Relaxed structures: Na2UF6

One point defect at a time was put into Na2UF6: F vacancy (12-fold site); Na vacancy; U-on-Na antisite. The perfect cell has 27 atoms. In each cell the atoms and the lattice relaxed.

Na2UF6 (P321), spin-polarized, relaxed in PBEsol:
{"group": "P321", "cell": {"a": 5.992, "c": 3.675}, "sites": [["F", "3e", 0, 0.3729, 0], ["F", "3f", 0, 0.7509, 0.5], ["Na", "2d", "1/3", "2/3", 0.5656], ["U", "1a", 0, 0, 0]]}

Na2UF6 (P321), spin-polarized, relaxed in PBEsol+U:
{"group": "P321", "cell": {"a": 5.99, "c": 3.708}, "sites": [["F", "3e", 0, 0.6256, 0], ["F", "3f", 0, 0.249, 0.5], ["Na", "2d", "1/3", "2/3", 0.4297], ["U", "1a", 0, 0, 0]]}

Na2UF6 (started in P321), spin-polarized, relaxed in r2SCAN:
{"group": "P3", "cell": {"a": 5.946, "c": 3.704}, "sites": [["F", "3d", 0, 0.2504, 0.5], ["F", "3d", 0.3782, 0.3782, 0.0001], ["Na", "1b", "1/3", "2/3", 0.4343], ["Na", "1c", "2/3", "1/3", 0.5654], ["U", "1a", 0, 0, 0]]}

A neutral Na vacancy in Na2UF6 (P321), 27-atom cell, spin-polarized, relaxed in PBEsol:
{"group": "R3", "cell": {"a": 10.421, "c": 10.937}, "sites": [["F", "9b", 0.0895, 0.5185, 0.9937], ["F", "9b", 0.0911, 0.2129, 0.015], ["F", "9b", 0.0914, 0.2268, 0.6742], ["F", "9b", 0.1568, 0.73, 0.1634], ["F", "9b", 0.1668, 0.7498, 0.8446], ["F", "9b", 0.1692, 0.7415, 0.5041], ["Na", "3a", 0, 0, 0.1501], ["Na", "3a", 0, 0, 0.7831], ["Na", "9b", 0.0154, 0.3479, 0.1662], ["U", "9b", 0, 0.6662, 0.3352]]}

A neutral U-on-Na antisite in Na2UF6 (P321), 27-atom cell, spin-polarized, relaxed in PBEsol:
{"group": "R3", "cell": {"a": 10.569, "c": 11.095}, "sites": [["F", "9b", 0.0748, 0.1845, 0.3118], ["F", "9b", 0.0751, 0.1936, 0.6595], ["F", "9b", 0.077, 0.1835, 0.0072], ["F", "9b", 0.1674, 0.7579, 0.1597], ["F", "9b", 0.1715, 0.759, 0.496], ["F", "9b", 0.1741, 0.7706, 0.8312], ["Na", "3a", 0, 0, 0.5033], ["Na", "3a", 0, 0, 0.8095], ["Na", "9b", 0.0013, 0.3413, 0.2147], ["U", "3a", 0, 0, 0.1572], ["U", "9b", 0.0006, 0.6766, 0.6632]]}
